Relaxed structures: Rb2CaZnF6

In Rb2CaZnF6, every Rb atom was replaced by Na, K or Cs. Each began in the structure of Rb2CaZnF6, and the atoms and the lattice relaxed within its symmetry.

Rb2CaZnF6 (Fm-3m), relaxed in r2SCAN+D4 (our DFT code):
{"group": "Fm-3m", "cell": {"a": 8.522}, "sites": [["Ca", "4a", 0, 0, 0], ["F", "24e", 0, 0, 0.2612], ["Rb", "8c", 0.25, 0.25, 0.25], ["Zn", "4b", 0, 0, 0.5]]}

Na2CaZnF6 (Fm-3m), unstable to distortion according to a learned potential, relaxed in PBEsol (our DFT code):
{"group": "Fm-3m", "cell": {"a": 8.351}, "sites": [["Ca", "4a", 0, 0, 0], ["F", "24e", 0, 0, 0.2601], ["Na", "8c", 0.25, 0.25, 0.25], ["Zn", "4b", 0, 0, 0.5]]}

Na2CaZnF6 (Fm-3m), unstable to distortion according to a learned potential, relaxed in BEEF-vdW (VASP):
{"group": "Fm-3m", "cell": {"a": 8.532}, "sites": [["Ca", "4a", 0, 0, 0], ["F", "24e", 0, 0, 0.2599], ["Na", "8c", 0.25, 0.25, 0.25], ["Zn", "4b", 0, 0, 0.5]]}

Na2CaZnF6 (Fm-3m), unstable to distortion according to a learned potential, relaxed in PBEsol+D3 (GPAW):
{"group": "Fm-3m", "cell": {"a": 8.319}, "sites": [["Ca", "4a", 0, 0, 0], ["F", "24e", 0, 0, 0.2601], ["Na", "8c", 0.25, 0.25, 0.25], ["Zn", "4b", 0, 0, 0.5]]}

Na2CaZnF6 (Fm-3m), unstable to distortion according to a learned potential, relaxed in HSE06 (our DFT code):
{"group": "Fm-3m", "cell": {"a": 8.397}, "sites": [["Ca", "4a", 0, 0, 0], ["F", "24e", 0, 0, 0.2604], ["Na", "8c", 0.25, 0.25, 0.25], ["Zn", "4b", 0, 0, 0.5]]}

K2CaZnF6 (Fm-3m), unstable to distortion according to a learned potential, relaxed in PBEsol (our DFT code):
{"group": "Fm-3m", "cell": {"a": 8.444}, "sites": [["Ca", "4a", 0, 0, 0], ["F", "24e", 0, 0, 0.2603], ["K", "8c", 0.25, 0.25, 0.25], ["Zn", "4b", 0, 0, 0.5]]}

K2CaZnF6 (Fm-3m), unstable to distortion according to a learned potential, relaxed in BEEF-vdW (VASP):
{"group": "Fm-3m", "cell": {"a": 8.673}, "sites": [["Ca", "4a", 0, 0, 0], ["F", "24e", 0, 0, 0.2601], ["K", "8c", 0.25, 0.25, 0.25], ["Zn", "4b", 0, 0, 0.5]]}

K2CaZnF6 (Fm-3m), unstable to distortion according to a learned potential, relaxed in PBEsol+D3 (GPAW):
{"group": "Fm-3m", "cell": {"a": 8.428}, "sites": [["Ca", "4a", 0, 0, 0], ["F", "24e", 0, 0, 0.2604], ["K", "8c", 0.25, 0.25, 0.25], ["Zn", "4b", 0, 0, 0.5]]}

K2CaZnF6 (Fm-3m), unstable to distortion according to a learned potential, relaxed in HSE06 (our DFT code):
{"group": "Fm-3m", "cell": {"a": 8.508}, "sites": [["Ca", "4a", 0, 0, 0], ["F", "24e", 0, 0, 0.2607], ["K", "8c", 0.25, 0.25, 0.25], ["Zn", "4b", 0, 0, 0.5]]}
